Relaxed structures: PdTe

In PdTe, one Te atom in 16 was replaced by Cl or Br. All runs used one cell of 32 atoms, in which the atoms and the lattice relaxed.

Cl substituting for Te in PdTe (P63/mmc), 1 in 16, relaxed in r2SCAN:
{"group": "P-6m2", "cell": {"a": 8.325, "c": 11.518}, "sites": [["Cl", "1a", 0, 0, 0], ["Pd", "2h", "1/3", "2/3", 0.1243], ["Pd", "2h", "1/3", "2/3", 0.3736], ["Pd", "6n", 0.3315, 0.1658, 0.3755], ["Pd", "6n", 0.3471, 0.1735, 0.127], ["Te", "1b", 0, 0, 0.5], ["Te", "2i", "2/3", "1/3", 0.2557], ["Te", "3j", 0.5012, 0.0025, 0], ["Te", "3k", 0.0016, 0.5008, 0.5], ["Te", "6n", 0.1656, 0.3312, 0.2478]]}

Cl substituting for Te in PdTe (P63/mmc), 1 in 16, relaxed in PBEsol:
{"group": "P-6m2", "cell": {"a": 8.28, "c": 11.251}, "sites": [["Cl", "1a", 0, 0, 0], ["Pd", "2h", "1/3", "2/3", 0.1246], ["Pd", "2h", "1/3", "2/3", 0.3736], ["Pd", "6n", 0.3317, 0.1658, 0.3753], ["Pd", "6n", 0.3433, 0.1717, 0.1261], ["Te", "1b", 0, 0, 0.5], ["Te", "2i", "2/3", "1/3", 0.2541], ["Te", "3j", 0.5008, 0.0015, 0], ["Te", "3k", 0.0013, 0.5006, 0.5], ["Te", "6n", 0.1655, 0.331, 0.2478]]}

Cl substituting for Te in PdTe (P63/mmc), 1 in 16, relaxed in HSE06:
{"group": "P-6m2", "cell": {"a": 8.281, "c": 11.444}, "sites": [["Cl", "1a", 0, 0, 0], ["Pd", "2h", "1/3", "2/3", 0.1242], ["Pd", "2h", "1/3", "2/3", 0.3736], ["Pd", "6n", 0.3309, 0.1655, 0.3757], ["Pd", "6n", 0.3473, 0.1737, 0.127], ["Te", "1b", 0, 0, 0.5], ["Te", "2i", "2/3", "1/3", 0.258], ["Te", "3j", 0.5017, 0.0034, 0], ["Te", "3k", 0.0017, 0.5008, 0.5], ["Te", "6n", 0.1659, 0.3317, 0.2481]]}

Br substituting for Te in PdTe (P63/mmc), 1 in 16, relaxed in r2SCAN:
{"group": "P-6m2", "cell": {"a": 8.345, "c": 11.521}, "sites": [["Br", "1a", 0, 0, 0], ["Pd", "2h", "1/3", "2/3", 0.1243], ["Pd", "2h", "1/3", "2/3", 0.3738], ["Pd", "6n", 0.331, 0.1655, 0.3757], ["Pd", "6n", 0.349, 0.1745, 0.1277], ["Te", "1b", 0, 0, 0.5], ["Te", "2i", "2/3", "1/3", 0.2561], ["Te", "3j", 0.5012, 0.0024, 0], ["Te", "3k", 0.0016, 0.5008, 0.5], ["Te", "6n", 0.1663, 0.3326, 0.2491]]}

Br substituting for Te in PdTe (P63/mmc), 1 in 16, relaxed in PBEsol:
{"group": "P-6m2", "cell": {"a": 8.3, "c": 11.249}, "sites": [["Br", "1a", 0, 0, 0], ["Pd", "2h", "1/3", "2/3", 0.1246], ["Pd", "2h", "1/3", "2/3", 0.3738], ["Pd", "6n", 0.3312, 0.1656, 0.3755], ["Pd", "6n", 0.3448, 0.1724, 0.1266], ["Te", "1b", 0, 0, 0.5], ["Te", "2i", "2/3", "1/3", 0.2545], ["Te", "3j", 0.5007, 0.0014, 0], ["Te", "3k", 0.0013, 0.5007, 0.5], ["Te", "6n", 0.1661, 0.3322, 0.2489]]}

Br substituting for Te in PdTe (P63/mmc), 1 in 16, relaxed in HSE06:
{"group": "P-6m2", "cell": {"a": 8.301, "c": 11.44}, "sites": [["Br", "1a", 0, 0, 0], ["Pd", "2h", "1/3", "2/3", 0.1244], ["Pd", "2h", "1/3", "2/3", 0.3739], ["Pd", "6n", 0.3306, 0.1653, 0.3758], ["Pd", "6n", 0.3486, 0.1743, 0.1274], ["Te", "1b", 0, 0, 0.5], ["Te", "2i", "2/3", "1/3", 0.2577], ["Te", "3j", 0.5014, 0.0029, 0], ["Te", "3k", 0.0018, 0.5009, 0.5], ["Te", "6n", 0.1665, 0.333, 0.2493]]}
